Crystal record: Sn3SiTe8 (P-3m1)

Sn3SiTe8 was derived from Sn3GeSe8 (P-3m1; itself made from SnSe2 by substitution) by replacing Ge by Si, then replacing Se by Te.

The geometry is from PBE+D3(BJ) (VASP, 450 eV cutoff) under symmetry constraints. Single-point runs followed with LAK (VASP).

Computing times, on virtual CPUs of a shared server
Method | k-points | One run
PBE+D3(BJ) (VASP) | 9×9×1 | 4.3 min on 1 CPU
LAK (VASP) | 9×9×1 | 26 min on 2 CPUs
HSE06 (VASP) | 5×5×1 | 8.1 min on 6 CPUs
One run is the wall time to compute the 12-atom cell from scratch, at fixed geometry with those k-points, plus any analysis of its bands, orbitals and charges, which differs between methods.

The density of states is a broadened average over interpolated bands, and can be 20% or more from the value at the Fermi level itself.

The crystal is trigonal (P-3m1). Its primitive cell in extended XYZ format, in Å:
12
Lattice="-2.0953 3.6292 0 -2.0953 -3.6292 0 0 0 22.8405" pbc="T T T"
Si 0 0 11.42
Te -2.095 -1.21 21.046
Te -2.095 1.21 18.687
Te -2.095 -1.21 4.153
Te -2.095 1.21 1.795
Te -2.095 -1.21 9.951
Te -2.095 1.21 7.753
Te -2.095 -1.21 15.087
Te -2.095 1.21 12.89
Sn 0 0 16.927
Sn 0 0 0
Sn 0 0 5.914

Formation energy (eV/atom): PBE+D3(BJ) gives −0.092
Volume per atom (Å³): PBE+D3(BJ) gives 28.95
Density of states within 0.4 eV of E_F (states/eV per atom): PBE+D3(BJ) gives 0.54, LAK gives 0.44

It has no band gap in PBE+D3(BJ), and the states at the Fermi level are mainly Te p.